Relaxed structures: La3Li3Bi4

In La3Li3Bi4, a fraction x of the Bi atoms was replaced by Sb. Every composition used one cell of 20 atoms with 8 of these sites, and the atoms and the lattice relaxed.

La3Li3Bi4 (I-43d), relaxed in SCAN+rVV10 (VASP):
{"group": "I-43d", "cell": {"a": 10.151}, "sites": [["Bi", "16c", 0.0764, 0.4236, 0.5764], ["La", "12b", 0, 0.25, 0.875], ["Li", "12a", 0, 0.25, 0.375]]}

La3Li3Bi2Sb2 (I-4), relaxed in r2SCAN (VASP):
{"group": "I-4", "cell": {"a": 10.16, "c": 10.158}, "sites": [["Bi", "8g", 0.0748, 0.6758, 0.5508], ["La", "2b", 0, 0, 0.5], ["La", "2c", 0, 0.5, 0.25], ["La", "8g", 0.1248, 0.7523, 0.8757], ["Li", "2a", 0, 0, 0], ["Li", "2d", 0, 0.5, 0.75], ["Li", "8g", 0.1247, 0.2523, 0.3722], ["Sb", "8g", 0.0723, 0.8227, 0.1977]]}

La3Li3Sb4 (I-43d), relaxed in SCAN+rVV10 (VASP):
{"group": "I-43d", "cell": {"a": 9.986}, "sites": [["La", "12b", 0, 0.25, 0.875], ["Li", "12a", 0, 0.25, 0.375], ["Sb", "16c", 0.0756, 0.4244, 0.5756]]}
